Hexagonal Y3CuPd2In3 from first principles

This crystal was modelled from YCuIn (P-62m) by replacing 66.7% of the Cu by Pd in an ordered pattern.

Structure relaxed by r2SCAN in our DFT code. Relaxed separately: PBEsol (our DFT code), the machine-learned potential PET-MAD-S 1.6 and TM (VASP).

Computing times, on virtual CPUs of a shared AMD EPYC server
Method | k-points | One run
r2SCAN (our DFT code) | 5×5×8 | 62 s on 1 CPU
PBEsol (our DFT code) | 5×5×8 | 38 s on 1 CPU
TM (VASP) | 5×5×8 | not given
PET-MAD-S 1.6 | n/a | under 1 s on 1 CPU
One run is the wall time to compute the 9-atom cell from scratch, at fixed geometry with those k-points, plus any analysis of its bands, orbitals and charges, which differs between methods.

TM is Tao and Mo's meta-GGA, which comes from an expansion of the density matrix. The density of states is a broadened average over interpolated bands, and can be 20% or more from the value at the Fermi level itself.

The crystal is hexagonal, P-6 (No. 174), with a = 7.622 Å, c = 3.850 Å. Its sites are Pd 1a (0, 0, 0), 1f (2/3, 1/3, 1/2); Cu 1d (1/3, 2/3, 1/2); Y 3j (0.4093, 0.0019, 0); In 3k (0.2586, 0.2628, 1/2).

Property | r2SCAN | PBEsol | PET-MAD-S 1.6 | TM
Formation energy (eV/atom) | −0.778 | −0.724 | −0.778 | −0.703
Volume per atom (Å³) | 21.52 | 20.90 | 21.60 | 21.11
Bulk modulus (GPa) | n/a | 94 | 79 | n/a
Density of states within 0.4 eV of E_F (states/eV per atom) | 0.57 | 0.61 | n/a | 0.61

It has no band gap in r2SCAN, and the states at the Fermi level are mainly Y d and In p.

At 0 K, r2SCAN finds no imaginary vibration at the zone centre. Its r2SCAN energy of mixing from YCuIn and YPdIn in the P-62m structure is +7 meV/atom.